Triclinic ZnCdN12 from first principles

This crystal was derived from ZnN6 (C2) by replacing 50% of the Zn by Cd in an ordered pattern.

r2SCAN: meta-GGA DFT (our DFT code), gave the structure
HSE06: hybrid DFT (our DFT code), relaxed for itself
PBEsol: plane-wave DFT (our DFT code), relaxed for itself

Computing times, on virtual CPUs of a shared AMD EPYC server
Method | k-points | One run
r2SCAN (our DFT code) | 5×5×4 | 2.1 min on 1 CPU
r2SCAN (VASP) | 5×5×4 | not given
PBEsol (our DFT code) | 5×5×4 | 60 s on 1 CPU
LAK (VASP) | 5×5×4 | not given
MGGAC (VASP) | 5×5×4 | not given
HSE06 (our DFT code) | 5×5×4 | 88 s on 4 CPUs
SCAN0 (VASP) | 3×3×2 | not given
One run is the wall time to compute the 14-atom cell from scratch, at fixed geometry with those k-points, plus any analysis of its bands, orbitals and charges, which differs between methods.

Property | Method and value
Band gap (eV) | r2SCAN gives 3.37, HSE06 gives 4.64, PBEsol gives 2.97
Formation energy (eV/atom) | r2SCAN gives 0.437, HSE06 gives 0.522, PBEsol gives 0.366
Volume per atom (Å³) | r2SCAN gives 15.06, HSE06 gives 16.19, PBEsol gives 15.24
Mean static permittivity | PBEsol gives 5.8
Bulk modulus (GPa) | PBEsol gives 15

In r2SCAN the gap is direct; the valence edge is mainly N p; the conduction edge is mainly N p and Cd s. In VASP, r2SCAN gives a formation energy of 0.392 eV/atom. Local-orbital optB88-vdW in the program SIESTA has no result, as its relaxation didn't settle in 14 steps.

At 0 K, r2SCAN finds no imaginary vibration at the zone centre. In r2SCAN it is unstable against its elements.

The crystal is triclinic (P1). Its primitive cell in extended XYZ format, in Å:
14
Lattice="5.6942 -2.5293 -0.1692 5.9487 3.0413 -0.3664 -3.3676 -0.3632 6.6787" pbc="T T T"
N 2.335 -0.68 6.033
N 2.322 0.449 6.198
N 5.654 2.005 -0.311
N 4.258 -1.672 3.07
N 4.675 -1.739 4.155
N 3.868 -1.519 1.976
N 6.103 0.942 3.082
N 2.737 1.189 3.26
N 5.792 0.982 4.176
N 2.727 1.274 2.126
N 5.428 1.055 5.333
N 2.736 1.384 0.917
Cd -1.865 -0.174 6.16
Zn 9.608 0.329 0.061